Computed properties of Se4TeO (C2)

This crystal was built from Se2S (P1) by replacing S by Te, then replacing 50% of the Te by O in an ordered pattern.

Method
rev-vdW-DF2: plane-wave DFT (VASP), gave the structure
HSE06: hybrid DFT (VASP), at the rev-vdW-DF2 geometry

Computing times, on virtual CPUs of a shared Intel Xeon server
Method | k-points | One run
rev-vdW-DF2 (VASP) | 4×4×3 | 2.7 min on 4 CPUs
r2SCAN+rVV10 (VASP) | 4×4×3 | 4.2 min on 4 CPUs
M06-2X (VASP) | 2×2×2 | 3.1 min on 4 CPUs
HSE06 (VASP) | 2×2×2 | 2.2 min on 4 CPUs
One run is the wall time to compute the 12-atom cell from scratch, at fixed geometry with those k-points, plus any analysis of its bands, orbitals and charges, which differs between methods.

An atom moved by 0.9 Å as the cell relaxed, so its bonds may not be those that it was built with. The cell's proportions changed by 35% as it relaxed. Relaxed with rev-vdW-DF2 (Quantum ESPRESSO) in place of rev-vdW-DF2 (VASP), this cell has proportions that differ by 2%, so its geometry is uncertain. Spin-orbit coupling is left out of the properties listed below, though the crystal holds Te. Optical values are for the mean permittivity over polarisations, from direct transitions, broadened by 0.1 eV or more, and lack excitons, local fields and phonons. They have a k-mesh of their own (6×6×4), which can leave them a few per cent off. For HSE06 they come from the transitions of rev-vdW-DF2, all moved by the difference between the direct gaps, which can jump by a few tenths of an eV where that gap changes its k-point or its bands. The onset of absorption is not the band gap. In tests on known crystals, it was typically 23% too low in PBEsol and 8% too low in r2SCAN, but 9% too high with the hybrid HSE06.

Properties
Band gap (eV): rev-vdW-DF2 gives 0.45, HSE06 gives 1.20
Formation energy (eV/atom): rev-vdW-DF2 gives −0.061
Volume per atom (Å³): rev-vdW-DF2 gives 25.80
Onset of strong absorption (10 per μm), in eV: rev-vdW-DF2 gives 1.39, HSE06 gives 2.04

In rev-vdW-DF2 the gap is indirect; the valence edge is mainly Se p. In Quantum ESPRESSO, rev-vdW-DF2 gives a band gap of 0.59 eV and a volume per atom of 26.36 Å³. M06-2X typically makes a semiconductor's gap 2.3 eV too wide. The hybrid M06-2X in the program VASP disagrees on the band gap, giving 3.61 eV. LDA in the program GPAW disagrees on the volume per atom, giving 23.56 Å³.

Structure
The crystal is monoclinic (C2). Its primitive cell in extended XYZ format, in Å:
12
Lattice="-2.5652 3.225 -5.2725 2.2864 5.7783 2.4827 5.9539 -1.2909 -3.2997" pbc="T T T"
Te -0.354 1.291 -2.343
Te 3.824 5.853 -3.245
O 0.058 6.083 -2.857
O 4.184 1.467 -1.498
Se 5.694 -0.941 -3.191
Se 4.23 4.736 -0.907
Se 5.898 3.758 -4.567
Se 1.357 3.939 -5.06
Se 2.987 2.167 -5.099
Se 1.154 7.634 -2.875
Se 5.529 2.791 -1.476
Se 1.388 3.198 -1.86